Computed properties of CsLiCdSe2 (I-4m2)

CsLiCdSe2 was derived from CsLiCdS2 (I-4m2) by replacing S by Se.

We optimised the atoms and lattice with plane-wave r2SCAN in VASP, keeping the symmetry. For comparison we relaxed it with the hybrid HSE06 (VASP).

Computing times, on virtual CPUs of a shared Intel Xeon server
Method | k-points | One run
r2SCAN (VASP) | 6×6×6 | not given
rSCAN (GPAW) | 6×6×6 | 4.8 min on 2 CPUs
TM (VASP) | 6×6×6 | not given
DSH (VASP) | 3×3×3 | not given
HSE06 (VASP) | 4×4×4 | not given
One run is the wall time to compute the 5-atom cell from scratch, at fixed geometry with those k-points, plus any analysis of its bands, orbitals and charges, which differs between methods. One run of DSH (VASP) leaves out the run for its permittivity. Semilocal runs correct the energies, forces and stresses of HSE06 (VASP) for a coarse k-mesh, and a single run's time leaves them out.

A mobility here is the drift mobility that phonons alone allow, with no impurities, defects or alloy disorder; a Hall mobility can be 0.6 to 2 times that. It is from the Boltzmann equation at the r2SCAN geometry, with bands fitted to a separate HSE06 run and spin–orbit coupling added. The phonons and couplings are PBEsol's, as the program for them takes no meta-GGA. The phonons are adjusted to match the speeds of sound and zone-centre vibrations of r2SCAN (VASP), and PBEsol's permittivity is lowered by a rule tuned to measured ones. In tests with r2SCAN the mobility was 0.7 to 1.2 times the highest measured one for the purest crystals (Si, Ge, GaAs and InP). Across 33 crystals this ratio was typically 1.3, as it was with PBEsol, and between 0.8 and 5 in four cases out of five. A change of under about 10% can be numerical. The HSE06 k-mesh is coarse, which can put its gap about 0.05 eV off.

The crystal is tetragonal (I-4m2). Its primitive cell in fractional coordinates:
a, b, c = 4.407, 4.407, 8.05 Å; α, β, γ = 105.89°, 74.11°, 90°
Li 0.25 0.25 0.5
Se 0.3518 0.6482 0.2964
Se 0.6482 0.3518 0.7036
Cd 0.75 0.75 0.5
Cs 0 0 0

Property | Method and value
Band gap (eV) | r2SCAN gives 2.22, HSE06 gives 2.64
Formation energy (eV/atom) | r2SCAN gives −1.253, HSE06 gives −1.186
Volume per atom (Å³) | r2SCAN gives 28.83, HSE06 gives 29.07
Electron mobility at 300 K (mean over directions), in cm²/(V s) | r2SCAN gives 125

In r2SCAN the gap is direct; the valence edge is mainly Se p; the conduction edge is mainly Cd s and Se s. Local-orbital PBEsol+D3(BJ) in the program SIESTA disagrees on the volume per atom, giving 25.84 Å³. LDA in the program GPAW disagrees on the band gap, giving 1.45 eV.

At 0 K, r2SCAN finds no imaginary vibration at the zone centre.